Relaxed structures from a DFT study of Sn on Pb's site in PbZrO3 (Pbam)

They can include metastable forms and reference structures, such as a clean host or a free molecule. Learned potentials proposed many of the starting structures, and made any amorphous part.

A periodic cell (O48Pb15SnZr16, charge +1, atomic moments summing to 0.8 μB), relaxed in r2SCAN:
80
Lattice="-5.9157 0 8.2202 5.9157 0 8.2202 0 11.8259 0" pbc="T T T"
O -0.218 8.999 1.781
O 0.132 2.823 2.037
Zr 1.427 4.352 2.03
Zr -1.4 7.319 2.05
O 0.107 5.955 2.166
O -0.021 11.779 2.476
Pb 1.771 7.299 4.001
Pb -1.184 10.347 4.013
Pb 1.091 1.525 4.083
O -1.423 1.723 4.135
O 1.662 4.072 4.125
O -1.594 7.714 4.104
O 1.281 9.95 4.109
Pb -1.784 4.338 4.184
O -3.04 5.959 5.787
O 2.891 5.953 5.834
O -0.201 11.65 5.882
O -0.109 5.765 6.048
O 2.805 0.059 6.056
Zr 4.265 1.411 6.11
Zr -1.428 7.335 6.148
Zr 1.493 10.295 6.143
Zr -1.551 1.436 6.189
Zr 1.419 4.418 6.166
O -3.252 0.213 6.309
O 0.234 2.714 6.329
O -2.669 3.177 6.347
O 3.203 3.117 6.4
O -3.015 8.833 6.47
O -0.084 8.848 6.489
O 2.871 8.805 6.481
Sn -4.895 1.058 7.622
Pb -1.225 10.264 8.129
O -1.181 1.188 8.243
O 4.833 1.168 8.195
Pb 1.209 1.464 8.249
Pb 4.177 4.348 8.23
Pb -1.719 4.355 8.227
O 1.78 4.71 8.223
O -4.1 4.759 8.227
O -1.777 6.99 8.231
O 4.147 7.006 8.222
Pb -4.175 7.356 8.244
Pb 1.763 7.41 8.168
Pb 4.616 10.19 8.188
O 1.168 10.662 8.218
O -4.773 10.805 8.237
O 3.116 3.018 10.023
O 2.75 8.689 10.043
O 0.187 2.78 10.123
O -2.747 3.09 10.124
O -3.198 8.682 10.081
O -0.27 9.049 10.128
Zr 4.422 1.446 10.249
Zr 1.546 10.345 10.242
Zr -1.57 1.433 10.261
Zr 1.444 4.394 10.276
Zr -1.421 7.322 10.265
Zr -4.412 10.348 10.279
O 2.986 11.775 10.347
O 0.055 5.92 10.447
O -2.883 11.695 10.49
O 0.011 11.823 10.61
O -2.932 5.882 10.673
O 2.981 5.867 10.653
Pb -1.227 10.28 12.069
Pb 1.145 1.485 12.23
Pb 1.808 7.268 12.21
O -1.328 1.761 12.347
O 1.641 4.043 12.342
Pb -1.814 4.397 12.299
O -1.621 7.736 12.333
O 1.352 10.048 12.332
O -0.006 0.009 14.232
O -0.073 5.79 14.267
Zr 1.48 10.203 14.329
Zr 1.445 4.427 14.401
Zr -1.436 7.322 14.36
O 0.33 2.659 14.616
O -0.085 8.896 14.723

A periodic cell (O48Pb15SnZr16, charge -1, atomic moments summing to 0.6 μB), relaxed in r2SCAN:
80
Lattice="-5.9157 0 8.2202 5.9157 0 8.2202 0 11.8259 0" pbc="T T T"
O 0.13 2.88 1.544
O -0.109 8.919 1.922
Zr 1.427 4.452 2.042
Zr -1.498 1.451 2.095
Zr -1.405 7.385 2.065
O -0.018 5.865 2.215
O -0.076 11.725 2.295
O -1.619 1.765 4.095
O 1.661 4.073 4.095
Pb -1.816 4.413 4.126
Pb 1.805 7.425 4.109
O -1.657 7.748 4.118
O 1.375 10.022 4.116
Pb -1.112 10.367 4.123
Pb 1.408 1.563 4.269
O 0.085 0.04 5.787
O -2.927 5.877 5.764
O 2.987 5.886 5.767
O 0.019 5.929 6.004
Zr 4.31 1.44 6.077
Zr -1.529 1.463 6.142
O -2.807 11.691 6.057
Zr 1.453 4.472 6.168
Zr -1.419 7.378 6.163
Zr 1.549 10.34 6.175
Zr -4.362 10.397 6.167
O 3.199 11.536 6.226
O 0.208 2.814 6.285
O -2.751 3.108 6.382
O 2.693 8.634 6.369
O -3.202 8.663 6.354
O -0.225 9.034 6.381
O 3.143 3.085 6.511
Sn -4.949 1.65 8.134
O 4.788 1.09 8.172
O -1.139 1.164 8.213
Pb 1.246 1.528 8.229
Pb 4.215 4.347 8.237
Pb -1.751 4.378 8.214
O -4.095 4.778 8.214
O 1.722 4.796 8.216
O -1.783 7.052 8.21
O 4.156 7.1 8.218
Pb 1.757 7.446 8.249
Pb -1.214 10.324 8.231
Pb 4.691 10.37 8.228
O -4.709 10.473 8.206
O 1.155 10.668 8.21
Pb -4.185 7.532 8.253
O 0.245 2.782 10.048
O 3.151 3.083 9.972
O -3.11 8.745 10.032
O 2.805 8.749 10.028
O -0.14 8.965 10.023
O -2.711 3.139 10.111
O 2.937 0.031 10.281
Zr -1.525 1.451 10.251
Zr 1.438 4.452 10.263
Zr -1.417 7.39 10.268
Zr -4.374 10.394 10.268
Zr 1.54 10.358 10.27
O -0.054 5.853 10.427
O -2.916 11.811 10.457
O -2.976 5.925 10.63
O 0.012 11.817 10.615
O 2.947 5.903 10.655
Pb 1.212 1.477 12.233
Pb -1.763 4.484 12.227
O -1.222 1.857 12.31
O 1.62 4.048 12.336
O -1.651 7.738 12.317
O 1.381 10.01 12.316
Pb 1.814 7.426 12.385
Pb -1.13 10.312 12.409
O 0.077 0.047 14.004
O 0.049 5.953 14.233
Zr 1.437 4.458 14.382
Zr -1.423 7.377 14.39
O -0.25 9.054 14.493
O 0.14 2.866 14.745

A periodic cell (O48Pb15SnZr16, charge -2), relaxed in r2SCAN:
80
Lattice="-5.9157 0 8.2202 5.9157 0 8.2202 0 11.8259 0" pbc="T T T"
O 0.17 2.839 1.588
O -0.09 8.935 1.854
Zr -1.398 7.378 2.048
O -0.076 5.827 2.069
O -0.001 11.756 2.387
O -1.17 1.81 4.051
O 1.231 4.14 4.061
Pb -1.545 4.252 4.109
O -1.635 7.705 4.103
O 1.388 9.977 4.133
Pb -1.126 10.403 4.134
Pb 1.835 7.34 4.16
Pb 1.179 1.542 4.255
O -2.997 5.933 5.768
O 2.893 5.961 5.837
O 0.028 11.811 5.804
O -2.821 11.717 5.885
O -2.738 3.124 6.043
O 3.17 3.154 5.957
Zr 1.485 4.435 6.135
O -0.035 5.857 6.15
Zr -1.414 7.351 6.15
Zr -4.317 10.362 6.139
O 3.038 11.791 6.064
Zr -1.556 1.47 6.186
Zr -4.417 4.442 6.197
Zr 1.575 10.351 6.176
Zr 4.443 1.46 6.29
O 0.226 2.747 6.307
O -3.129 8.692 6.363
O 2.778 8.726 6.404
O -0.181 8.981 6.407
O -1.288 1.208 8.218
Sn -4.879 1.496 8.207
Pb 1.276 1.564 8.22
O 3.725 1.925 8.226
O 1.743 4.443 8.22
O -3.984 4.789 8.22
O -1.8 6.999 8.215
O 4.146 7.11 8.223
Pb -1.163 10.258 8.246
Pb 4.868 10.395 8.246
O -4.58 10.482 8.217
O 1.207 10.626 8.22
Pb 4.212 4.256 8.269
Pb -1.592 4.539 8.317
Pb -4.173 7.482 8.253
Pb 1.805 7.479 8.267
O -3.036 8.774 10.023
O 2.849 8.8 9.999
O -0.106 8.913 9.994
O 0.264 2.717 10.107
Zr 4.444 1.448 10.158
O -0.161 5.752 10.21
Zr -1.551 1.467 10.261
O -2.656 3.211 10.316
Zr 1.473 4.446 10.326
Zr -4.44 4.456 10.254
Zr -1.429 7.373 10.311
Zr -4.319 10.364 10.316
Zr 1.572 10.358 10.28
O 2.963 0.038 10.384
O 3.216 3.224 10.469
O -2.887 11.79 10.55
O -3.075 6.012 10.621
O 2.809 6.03 10.562
O -0.015 11.782 10.62
Pb 1.178 1.53 12.198
O -1.621 7.698 12.341
O 1.377 9.975 12.31
O -1.182 1.826 12.372
O 1.183 4.163 12.369
Pb -1.557 4.257 12.369
Pb 1.835 7.346 12.395
Pb -1.129 10.411 12.395
O 0.054 11.812 14.001
O 0.019 5.914 14.374
Zr -1.391 7.37 14.419
O -0.171 9.018 14.563
O 0.146 2.865 14.844

A periodic cell (O96Pb31SnZr32), relaxed in r2SCAN:
160
Lattice="0 11.8259 -8.2202 0 -11.8259 -8.2202 -11.8314 0 -8.2202" pbc="T T T"
O -8.817 -0.041 -22.376
O -11.808 0.018 -22.219
O -10.229 4.072 -20.558
O -10.5 -1.839 -20.544
Pb -10.643 1.442 -20.518
O -11.815 0.013 -18.88
O -5.91 0.003 -18.875
O -8.874 0.011 -18.661
Zr -10.388 -7.356 -18.501
Zr -10.287 -1.467 -18.494
Zr -7.441 1.472 -18.498
Zr -10.404 4.456 -18.5
O -8.679 3.097 -18.26
O -9.051 -3.084 -18.237
O -6.095 -2.821 -18.238
O -11.627 2.818 -18.246
O -5.721 2.822 -18.245
O -11.625 -8.993 -18.121
Sn -10.799 -10.172 -16.441
Pb -7.638 -7.429 -16.441
O -10.008 -7.043 -16.44
O -7.689 -4.788 -16.44
Pb -10.073 -4.377 -16.439
Pb -7.123 -1.526 -16.44
O -10.653 -1.129 -16.44
O -4.735 -1.131 -16.44
O -7.093 1.14 -16.44
Pb -10.604 1.54 -16.441
Pb -4.699 1.532 -16.441
Pb -7.663 4.394 -16.441
O -10.05 4.775 -16.44
O -7.696 7.067 -16.44
Pb -10.08 7.476 -16.439
O -10.637 10.574 -16.44
O -11.623 -8.994 -14.759
O -8.633 -8.677 -14.562
O -9.048 -3.082 -14.645
O -3.151 -3.095 -14.629
O -6.092 -2.822 -14.642
O -0.204 -2.806 -14.584
O -11.624 2.816 -14.634
O -5.718 2.821 -14.635
O -8.677 3.099 -14.62
O -2.751 3.093 -14.638
O -9.068 8.721 -14.606
Zr -7.465 -10.355 -14.397
Zr -10.388 -7.356 -14.38
Zr -4.489 -7.38 -14.383
Zr -7.331 -4.439 -14.38
Zr -10.287 -1.467 -14.387
Zr -4.381 -1.464 -14.382
Zr -7.44 1.472 -14.382
Zr -1.537 1.464 -14.365
Zr -4.488 4.447 -14.385
Zr -10.403 4.456 -14.38
Zr -7.332 7.377 -14.378
Zr -10.281 10.382 -14.39
O -2.942 0.004 -14.26
O -5.924 -5.924 -14.238
O -8.874 0.011 -14.22
O -5.908 5.915 -14.237
O -8.883 -5.887 -14.004
O -2.96 -5.907 -14.002
O -11.814 0.012 -14
O -5.91 0.003 -14.006
O -8.872 5.914 -14
O -2.955 5.916 -14.009
Pb -7.71 -7.4 -12.357
Pb -10.643 1.442 -12.364
Pb -10.025 7.396 -12.354
Pb -7.083 10.379 -12.351
Pb -4.767 -10.35 -12.349
O -7.223 -9.985 -12.332
O -4.281 -7.745 -12.33
Pb -1.797 -7.358 -12.338
Pb -10.025 -4.43 -12.306
Pb -4.114 -4.437 -12.323
O -7.542 -4.068 -12.331
O -1.636 -4.077 -12.324
O -10.501 -1.839 -12.336
O -4.572 -1.83 -12.33
Pb -1.134 -1.492 -12.339
Pb -7.084 -1.446 -12.308
Pb -4.767 1.476 -12.312
O -7.223 1.84 -12.328
O -1.295 1.859 -12.344
O -10.229 4.072 -12.322
O -4.282 4.081 -12.331
Pb -7.71 4.427 -12.305
Pb -1.798 4.467 -12.323
Pb -4.114 7.389 -12.336
O -7.541 7.758 -12.329
O -4.572 9.996 -12.33
O -8.872 -5.912 -10.66
O -2.955 -5.911 -10.651
O -11.807 0.018 -10.661
O -5.903 0.011 -10.655
O -8.883 5.938 -10.656
O -2.959 5.918 -10.658
O -8.816 -0.043 -10.505
O -5.908 -5.911 -10.423
O -0.001 -5.916 -10.415
O -2.943 0.006 -10.427
O -5.924 5.903 -10.423
O -0.005 5.913 -10.43
Zr -1.537 -10.363 -10.296
Zr -4.489 -7.379 -10.275
Zr -7.333 -4.449 -10.282
Zr -1.419 -4.444 -10.273
Zr -4.37 -1.458 -10.281
Zr -10.281 -1.444 -10.27
Zr -7.466 1.471 -10.264
Zr -1.522 1.473 -10.28
Zr -4.489 4.446 -10.278
Zr -7.332 7.387 -10.28
Zr -1.423 7.384 -10.28
Zr -4.381 10.362 -10.278
O -9.071 -3.107 -10.055
O -8.636 3.148 -10.098
O -0.207 9.022 -10.076
O -2.753 -8.735 -10.021
O -3.15 -3.095 -10.032
O -6.108 -2.809 -10.033
O -0.192 -2.808 -10.035
O -5.705 2.806 -10.041
O -2.749 3.105 -10.042
O -3.153 8.729 -10.032
O -1.103 -10.712 -8.22
Pb -1.734 -7.424 -8.22
O -4.136 -7.049 -8.22
O -1.78 -4.758 -8.22
Pb -4.175 -4.375 -8.219
Pb -7.114 -1.531 -8.219
Pb -1.211 -1.525 -8.22
O -4.731 -1.136 -8.22
O -7.074 1.147 -8.22
O -1.173 1.146 -8.22
Pb -4.69 1.526 -8.221
Pb -1.736 4.389 -8.221
O -4.127 4.77 -8.22
O -1.77 7.065 -8.22
Pb -4.17 7.447 -8.22
Pb -1.198 10.279 -8.219
O -3.147 -3.093 -6.409
O -6.105 -2.811 -6.407
O -0.19 -2.809 -6.405
O -5.702 2.804 -6.4
O -2.746 3.107 -6.397
Zr -1.419 -4.444 -6.167
Zr -4.369 -1.458 -6.159
Zr -1.522 1.473 -6.16
Zr -1.423 7.384 -6.16
O -0.001 -5.916 -6.025
O -2.943 0.007 -6.014
O -0.005 5.912 -6.01
O -5.903 0.011 -5.785
O -1.636 -4.077 -4.116
Pb -1.134 -1.492 -4.101
O -1.295 1.859 -4.096
O -2.941 0.002 -2.179

A periodic cell (O96Pb31SnZr32, charge +2), relaxed in r2SCAN:
160
Lattice="0 11.8259 -8.2202 0 -11.8259 -8.2202 -11.8314 0 -8.2202" pbc="T T T"
Zr -10.326 -1.416 -22.566
O -8.896 0.067 -22.358
O -10.502 -1.778 -20.572
O -10.257 4.056 -20.584
Pb -10.613 1.447 -20.516
O -5.963 -0.009 -18.894
O -8.911 0.063 -18.67
Zr -10.339 -7.375 -18.464
Zr -10.285 -1.446 -18.484
Zr -7.441 1.488 -18.501
Zr -10.402 4.455 -18.511
O -9.04 -3.052 -18.25
O -11.615 2.812 -18.25
O -5.689 2.822 -18.274
O -8.65 3.148 -18.309
O -6.069 -2.843 -18.221
Sn -11.144 -10.469 -16.435
Pb -7.559 -7.411 -16.44
O -9.973 -6.98 -16.44
O -7.698 -4.763 -16.441
Pb -10.057 -4.375 -16.439
Pb -7.125 -1.514 -16.44
O -10.649 -1.129 -16.441
O -4.748 -1.07 -16.441
O -7.091 1.177 -16.44
O -1.326 1.153 -16.44
Pb -4.713 1.533 -16.44
Pb -10.597 1.567 -16.441
Pb -7.66 4.411 -16.44
O -10.053 4.724 -16.44
O -7.681 7.026 -16.44
Pb -10.129 7.462 -16.44
O -11.404 -9.207 -14.891
O -3.042 -2.96 -14.729
O -6.066 -2.845 -14.661
O -9.035 8.849 -14.736
O -8.582 -8.637 -14.589
O -9.037 -3.05 -14.632
O -11.613 2.81 -14.631
O -5.688 2.821 -14.607
O -8.649 3.15 -14.57
O -2.671 3.186 -14.556
Zr -7.461 -10.341 -14.394
Zr -10.338 -7.372 -14.416
Zr -4.485 -7.356 -14.386
Zr -7.336 -4.43 -14.372
Zr -4.433 -1.469 -14.363
Zr -10.285 -1.447 -14.396
Zr -7.442 1.488 -14.379
Zr -10.402 4.455 -14.369
Zr -4.487 4.468 -14.384
Zr -7.347 7.395 -14.397
Zr -1.636 1.435 -14.289
O -5.965 -5.937 -14.232
O -8.912 0.064 -14.211
O -3.064 0.078 -14.17
O -5.926 5.924 -14.233
O -0.066 0.023 -14.051
O -8.931 -5.867 -14.005
O -2.994 -5.811 -14.046
O -5.964 -0.01 -13.987
O -8.919 5.973 -13.996
O -2.983 5.985 -14.005
Pb -4.778 -10.324 -12.365
Pb -10.612 1.446 -12.366
Pb -4.138 7.361 -12.376
Pb -7.108 10.395 -12.384
O -7.226 -9.941 -12.334
O -4.282 -7.687 -12.333
Pb -7.679 -7.408 -12.334
Pb -1.787 -7.369 -12.34
Pb -10.023 -4.468 -12.338
Pb -4.14 -4.465 -12.284
O -7.571 -4.048 -12.323
O -1.594 -4.041 -12.34
O -10.5 -1.781 -12.31
O -4.585 -1.841 -12.326
Pb -7.111 -1.43 -12.274
Pb -4.779 1.502 -12.296
O -7.226 1.885 -12.327
O -1.282 1.907 -12.334
O -10.258 4.056 -12.296
O -4.282 4.14 -12.327
Pb -7.68 4.416 -12.325
Pb -1.788 4.459 -12.32
Pb -10.023 7.356 -12.32
O -7.572 7.778 -12.338
O -4.586 9.986 -12.335
Pb -1.208 -1.464 -12.2
O -8.918 -5.854 -10.664
O -2.983 -5.842 -10.657
O -5.925 0.011 -10.652
O -0.016 0.009 -10.656
O -8.932 5.957 -10.655
O -2.992 6.014 -10.615
O -2.94 0.015 -10.471
O -8.893 0.063 -10.526
O -0.051 -6.01 -10.395
O -5.925 -5.902 -10.429
O -5.965 5.89 -10.428
O -0.013 5.913 -10.424
Zr -4.487 -7.359 -10.277
Zr -1.403 -4.457 -10.279
Zr -7.347 -4.431 -10.264
Zr -4.377 -1.452 -10.271
Zr -10.326 -1.416 -10.315
Zr -7.461 1.484 -10.266
Zr -1.528 1.501 -10.263
Zr -4.486 4.47 -10.274
Zr -7.336 7.396 -10.289
Zr -1.397 7.404 -10.282
Zr -4.433 10.357 -10.297
O -2.67 -8.64 -10.107
O -0.193 -2.793 -10.077
O -8.583 3.188 -10.072
O -2.735 3.151 -10.064
O -3.115 -3.06 -10.029
O -6.093 -2.817 -10.018
O -5.684 2.818 -10.04
O -9.038 -2.98 -9.928
O -3.043 8.864 -9.933
O -11.401 2.613 -9.767
O -0.098 9.01 -9.847
Pb -1.723 -7.391 -8.22
O -4.098 -7.06 -8.221
O -1.75 -4.757 -8.22
Pb -4.155 -4.343 -8.219
Pb -7.149 -1.545 -8.219
Pb -1.224 -1.529 -8.219
O -4.703 -1.116 -8.22
O -10.528 -0.535 -8.223
O -7.119 1.184 -8.22
O -1.192 1.162 -8.22
Pb -4.706 1.551 -8.221
Pb -1.718 4.434 -8.221
O -4.125 4.787 -8.22
O -1.753 7.06 -8.22
Pb -4.139 7.427 -8.219
Pb -1.46 10.158 -8.218
O -0.097 9.01 -6.593
O -3.112 -3.057 -6.413
O -6.091 -2.818 -6.424
O -0.187 -2.797 -6.368
O -5.682 2.817 -6.401
O -2.732 3.152 -6.376
Zr -1.402 -4.455 -6.16
Zr -4.377 -1.452 -6.17
Zr -1.527 1.502 -6.177
Zr -1.398 7.403 -6.158
O -0.051 -6.009 -6.045
O -2.942 0.018 -5.97
O -0.014 5.913 -6.017
O -5.926 0.011 -5.789
O -0.018 0.007 -5.783
Pb -1.208 -1.458 -4.234
O -1.594 -4.042 -4.1
O -1.28 1.908 -4.106
O -0.068 0.018 -2.401
O -3.062 0.077 -2.27
Zr -1.633 1.435 -2.15

A periodic cell (O96Pb31SnZr32, charge -2), relaxed in r2SCAN:
160
Lattice="0 11.8259 -8.2202 0 -11.8259 -8.2202 -11.8314 0 -8.2202" pbc="T T T"
O -8.821 -0.062 -22.389
O -10.53 -1.822 -20.57
O -10.207 4.059 -20.557
Pb -10.641 1.426 -20.535
O -11.821 0.003 -18.876
O -5.895 -0.009 -18.878
O -8.875 -0.003 -18.666
Zr -10.39 -7.374 -18.501
Zr -10.282 -1.472 -18.506
Zr -7.434 1.452 -18.506
Zr -10.411 4.467 -18.5
O -9.069 -3.11 -18.295
O -6.103 -2.822 -18.218
O -11.638 2.816 -18.243
O -5.734 2.83 -18.229
O -8.709 3.03 -18.208
O -11.619 -9.032 -18.139
Sn -10.884 -10.274 -16.441
Pb -7.678 -7.443 -16.441
O -10.031 -7.031 -16.441
O -7.717 -4.759 -16.441
Pb -10.084 -4.407 -16.44
Pb -7.127 -1.548 -16.441
O -10.634 -1.18 -16.441
O -4.77 -1.125 -16.441
O -7.079 1.113 -16.441
Pb -4.707 1.537 -16.442
Pb -10.583 1.588 -16.441
Pb -7.706 4.351 -16.443
O -10.082 4.695 -16.441
O -7.688 7.261 -16.441
Pb -10.052 7.598 -16.44
O -11.618 -9.032 -14.742
O -6.102 -2.822 -14.664
O -5.731 2.829 -14.653
O -8.707 3.031 -14.675
O -8.674 -8.74 -14.598
O -9.069 -3.11 -14.587
O -11.636 2.816 -14.64
O -2.769 3.11 -14.607
O -3.236 -3.206 -14.475
Zr -10.329 10.398 -14.53
Zr -7.476 -10.368 -14.391
Zr -10.389 -7.374 -14.38
Zr -4.482 -7.393 -14.379
Zr -7.34 -4.453 -14.387
Zr -10.282 -1.471 -14.376
Zr -4.364 -1.471 -14.402
Zr -7.433 1.453 -14.377
Zr -10.409 4.467 -14.383
Zr -4.492 4.457 -14.378
Zr -7.331 7.377 -14.367
O -5.85 -5.873 -14.289
Zr -1.57 1.49 -14.332
O -5.892 5.929 -14.275
O -9.139 8.593 -14.306
O -8.872 -0.003 -14.216
O -2.979 0.035 -14.195
O -11.828 5.923 -14.246
O -8.812 -5.983 -14.068
O -2.909 -5.968 -14.001
O -11.82 0.004 -14.005
O -5.896 -0.01 -14.003
O 0.001 0.024 -13.981
O -8.808 5.825 -14.047
O -2.933 5.894 -14.011
Pb -4.758 -10.387 -12.351
Pb -7.725 -7.358 -12.358
Pb -4.128 -4.389 -12.406
O -7.464 -4.153 -12.357
Pb -10.062 7.545 -12.44
Pb -7.07 10.337 -12.397
O -7.231 -10.003 -12.332
O -4.3 -7.746 -12.333
Pb -1.787 -7.31 -12.333
O -1.565 -4.122 -12.338
O -10.53 -1.822 -12.312
O -4.59 -1.835 -12.345
Pb -7.07 -1.487 -12.268
Pb -1.11 -1.484 -12.312
Pb -10.64 1.426 -12.346
Pb -4.758 1.439 -12.311
O -7.232 1.823 -12.331
O -1.297 1.875 -12.324
O -10.207 4.059 -12.325
O -4.3 4.08 -12.329
Pb -7.725 4.467 -12.302
Pb -1.787 4.515 -12.328
Pb -4.128 7.437 -12.259
O -7.463 7.673 -12.305
O -4.589 9.993 -12.316
Pb -10.061 -4.28 -12.225
O -2.934 -5.933 -10.651
O -11.83 0.025 -10.68
O -2.911 5.858 -10.662
O -8.808 -6.001 -10.615
O -5.881 0.014 -10.641
O -8.813 5.843 -10.594
O -8.821 -0.064 -10.494
O -2.934 -0.003 -10.478
O -0.022 -5.955 -10.351
O -5.895 -5.899 -10.387
O -9.141 -3.235 -10.356
O 0 5.922 -10.416
O -5.853 5.95 -10.373
Zr -1.57 -10.336 -10.33
Zr -4.493 -7.369 -10.285
Zr -1.425 -4.457 -10.29
Zr -7.332 -4.448 -10.295
Zr -4.354 -1.47 -10.277
Zr -7.476 1.458 -10.271
Zr -1.525 1.473 -10.269
Zr -4.483 4.433 -10.283
Zr -7.341 7.374 -10.275
Zr -4.364 10.354 -10.26
Zr -1.431 7.399 -10.249
O -3.237 8.619 -10.185
O -2.77 -8.718 -10.054
O -3.149 -3.12 -10.079
O -6.129 -2.783 -10.11
O -0.2 -2.81 -10.05
Zr -10.329 -1.428 -10.132
O -8.676 3.085 -10.064
O -5.726 2.818 -10.022
O -2.785 3.067 -10.004
O -0.155 8.983 -10.033
O -1.242 -10.582 -8.221
Pb -1.734 -7.426 -8.222
O -4.123 -7.038 -8.221
O -1.796 -4.748 -8.221
Pb -4.163 -4.393 -8.221
O -9.61 -1.858 -8.221
Pb -7.157 -1.515 -8.221
Pb -1.188 -1.535 -8.221
O -4.576 -1.202 -8.221
O -7.095 1.147 -8.221
O -1.187 1.12 -8.221
Pb -4.712 1.528 -8.221
Pb -1.742 4.396 -8.221
O -4.12 4.803 -8.221
O -1.84 7.017 -8.221
Pb -4.237 7.387 -8.22
Pb -1.095 10.448 -8.22
O -3.148 -3.119 -6.364
O -0.199 -2.81 -6.391
O -5.724 2.817 -6.421
O -2.784 3.067 -6.438
O -0.152 8.982 -6.409
O -6.128 -2.782 -6.329
Zr -1.424 -4.457 -6.152
Zr -4.353 -1.469 -6.166
Zr -1.524 1.473 -6.173
Zr -1.429 7.399 -6.192
O -0.019 -5.952 -6.091
O -2.933 -0.003 -5.965
O -5.88 0.014 -5.801
O -1.566 -4.121 -4.104
Pb -1.11 -1.485 -4.129
O -1.297 1.875 -4.118
O -2.977 0.033 -2.245

A periodic cell (O96Pb31SnZr32, charge -1, atomic moments summing to 0.5 μB), relaxed in r2SCAN:
160
Lattice="0 11.8259 -8.2202 0 -11.8259 -8.2202 -11.8314 0 -8.2202" pbc="T T T"
O -8.779 -0.088 -22.366
O -11.788 0.031 -22.234
O -10.211 4.061 -20.558
O -10.528 -1.841 -20.548
Pb -10.637 1.456 -20.497
O -11.814 0.01 -18.873
O -5.877 0.014 -18.87
O -8.872 0.005 -18.662
O -11.815 5.939 -18.65
Zr -10.38 -7.356 -18.504
Zr -10.281 -1.468 -18.496
Zr -7.432 1.455 -18.505
Zr -10.404 4.474 -18.495
O -9.061 -3.101 -18.268
O -11.625 2.818 -18.264
O -6.096 -2.82 -18.22
O -5.734 2.843 -18.229
O -8.688 3.06 -18.232
O -11.62 -9.006 -18.109
Sn -10.867 -10.205 -16.441
Pb -7.663 -7.432 -16.441
O -10.021 -7.039 -16.441
O -7.709 -4.774 -16.441
Pb -10.079 -4.397 -16.441
Pb -7.125 -1.538 -16.441
O -10.644 -1.155 -16.441
O -4.755 -1.124 -16.441
O -7.088 1.13 -16.441
Pb -4.712 1.542 -16.442
Pb -10.587 1.571 -16.442
Pb -7.7 4.361 -16.442
O -10.078 4.713 -16.441
O -7.7 7.277 -16.441
Pb -10.094 7.657 -16.44
O -11.618 -9.006 -14.772
O -6.095 -2.82 -14.661
O -5.732 2.841 -14.653
O -8.67 -8.737 -14.599
O -9.06 -3.101 -14.614
O -11.624 2.818 -14.619
O -8.687 3.06 -14.65
O -2.762 3.102 -14.595
O -3.209 -3.175 -14.52
Zr -7.465 -10.363 -14.392
Zr -10.38 -7.356 -14.378
Zr -4.484 -7.385 -14.381
Zr -7.33 -4.447 -14.387
Zr -10.28 -1.468 -14.386
Zr -4.378 -1.471 -14.392
Zr -7.431 1.456 -14.377
Zr -10.403 4.473 -14.386
Zr -4.489 4.46 -14.381
Zr -7.336 7.378 -14.371
Zr -10.306 10.398 -14.426
O -5.87 -5.888 -14.277
O -2.919 -0.017 -14.255
Zr -1.553 1.48 -14.343
O -5.893 5.936 -14.269
O -9.133 8.623 -14.341
O -8.87 0.004 -14.218
O -11.812 5.94 -14.232
O -8.828 -5.955 -14.048
O -2.92 -5.943 -14.001
O -11.812 0.011 -14.008
O -5.878 0.012 -14.011
O -8.816 5.851 -14.025
O -2.94 5.912 -14.003
Pb -4.118 -4.4 -12.386
O -7.48 -4.125 -12.355
Pb -10.635 1.454 -12.383
Pb -10.031 7.486 -12.418
Pb -7.075 10.33 -12.414
Pb -4.768 -10.373 -12.349
O -7.217 -9.988 -12.335
O -4.3 -7.738 -12.334
Pb -7.708 -7.367 -12.347
Pb -1.795 -7.33 -12.332
O -1.585 -4.082 -12.333
O -10.528 -1.841 -12.334
O -4.567 -1.822 -12.338
Pb -7.075 -1.495 -12.251
Pb -1.134 -1.487 -12.302
Pb -4.768 1.454 -12.312
O -7.217 1.838 -12.327
O -1.282 1.859 -12.33
O -10.211 4.061 -12.324
O -4.3 4.088 -12.328
Pb -7.708 4.458 -12.313
Pb -1.795 4.496 -12.329
Pb -4.118 7.425 -12.279
O -7.48 7.702 -12.306
O -4.567 10.004 -12.324
Pb -10.03 -4.339 -12.245
O -2.941 -5.914 -10.658
O -2.921 5.883 -10.662
O -8.817 -5.975 -10.636
O -11.787 0.032 -10.648
O -5.874 0.028 -10.649
O -8.829 5.872 -10.614
O -8.78 -0.088 -10.518
O -5.896 -5.892 -10.393
O -0.013 -5.938 -10.377
O -2.926 -0.011 -10.445
O -5.873 5.936 -10.386
Zr -1.553 -10.346 -10.318
Zr -4.49 -7.366 -10.281
Zr -1.419 -4.451 -10.283
Zr -7.336 -4.447 -10.291
O -9.133 -3.203 -10.321
Zr -4.365 -1.465 -10.275
Zr -7.466 1.462 -10.27
Zr -1.523 1.473 -10.269
Zr -4.485 4.441 -10.281
Zr -7.331 7.38 -10.275
Zr -1.423 7.397 -10.262
Zr -4.378 10.355 -10.269
Zr -10.306 -1.428 -10.235
O -2.763 -8.724 -10.066
O -3.155 -3.111 -10.054
O -6.148 -2.763 -10.119
O -8.671 3.087 -10.063
O -3.21 8.651 -10.139
O -0.203 -2.801 -10.041
O -5.726 2.821 -10.013
O -2.769 3.082 -10.022
O -0.192 9.025 -10.018
O -1.221 -10.585 -8.221
Pb -1.725 -7.442 -8.221
O -4.117 -7.044 -8.221
O -1.795 -4.755 -8.221
Pb -4.16 -4.39 -8.221
O -9.918 -1.719 -8.22
Pb -7.172 -1.523 -8.221
Pb -1.206 -1.525 -8.221
O -4.682 -1.187 -8.221
O -7.094 1.11 -8.221
O -1.174 1.15 -8.221
Pb -4.711 1.522 -8.221
Pb -1.741 4.403 -8.221
O -4.114 4.79 -8.221
O -1.807 7.044 -8.221
Pb -4.208 7.423 -8.22
Pb -1.252 10.381 -8.221
O -3.155 -3.11 -6.388
O -0.202 -2.8 -6.4
O -5.725 2.821 -6.43
O -2.768 3.083 -6.42
O -0.19 9.024 -6.425
O -6.149 -2.762 -6.32
Zr -1.418 -4.451 -6.159
Zr -4.364 -1.464 -6.167
Zr -1.522 1.474 -6.172
Zr -1.422 7.396 -6.18
O -0.011 -5.936 -6.064
O -2.924 -0.012 -5.997
O -5.872 0.029 -5.793
O -1.586 -4.081 -4.109
Pb -1.133 -1.487 -4.14
O -1.283 1.86 -4.112
O -2.917 -0.019 -2.185
